BeZn5S5Te (P3m1)

This crystal was built from HgZn5S5Te (P3m1; itself made from ZnS by substitution) by replacing Hg by Be.

PBE: plane-wave DFT (VASP), gave the structure
MACE-MPA-0: machine-learned potential, relaxed for itself
TPSS: meta-GGA DFT (VASP), at the PBE geometry

Computing times, on virtual CPUs of a shared server
Method | k-points | One run
PBE (VASP) | 7×7×1 | 90 s on 1 CPU
TPSS (VASP) | 7×7×1 | 16 min on 2 CPUs
MACE-MPA-0 | n/a | under 1 s on 1 CPU
One run is the wall time to compute the 12-atom cell from scratch, at fixed geometry with those k-points, plus any analysis of its bands, orbitals and charges, which differs between methods.

Spin-orbit coupling is left out of the properties listed below, though the crystal holds Te. The formation energy's elemental references include the S8 molecule.

data_BeZn5S5Te
_symmetry_space_group_name_H-M 'P3m1'
_symmetry_Int_Tables_number 156
_cell_length_a 3.877
_cell_length_b 3.877
_cell_length_c 18.995
_cell_angle_alpha 90
_cell_angle_beta 90
_cell_angle_gamma 120
loop_
_atom_site_label
_atom_site_fract_x
_atom_site_fract_y
_atom_site_fract_z
S1 0.6667 0.3333 0.456
S2 0.6667 0.3333 0.7863
S3 0.3333 0.6667 0.2912
S4 0 0 0.6214
S5 0 0 0.126
Zn1 0.3333 0.6667 0.8276
Zn2 0.6667 0.3333 0.3321
Zn3 0.6667 0.3333 0.6623
Zn4 0.3333 0.6667 0.1673
Zn5 0 0 0.4972
Te1 0.3333 0.6667 0.9675
Be1 0 0 0.0151

Property | Method and value
Band gap (eV) | PBE gives 1.05, TPSS gives 1.22
Formation energy (eV/atom) | PBE gives −0.734, MACE-MPA-0 gives −0.746
Volume per atom (Å³) | PBE gives 20.61, MACE-MPA-0 gives 20.61
Bulk modulus (GPa) | MACE-MPA-0 gives 67
Harmonic-mean electron mass (m_e) | PBE gives 0.176
Harmonic-mean hole mass (m_e) | PBE gives 0.38

In PBE the gap is direct; the valence edge is mainly Te p; the conduction edge is mainly Zn s and S s.

At 0 K, MACE-MPA-0 finds no imaginary vibration in a supercell of 48 atoms.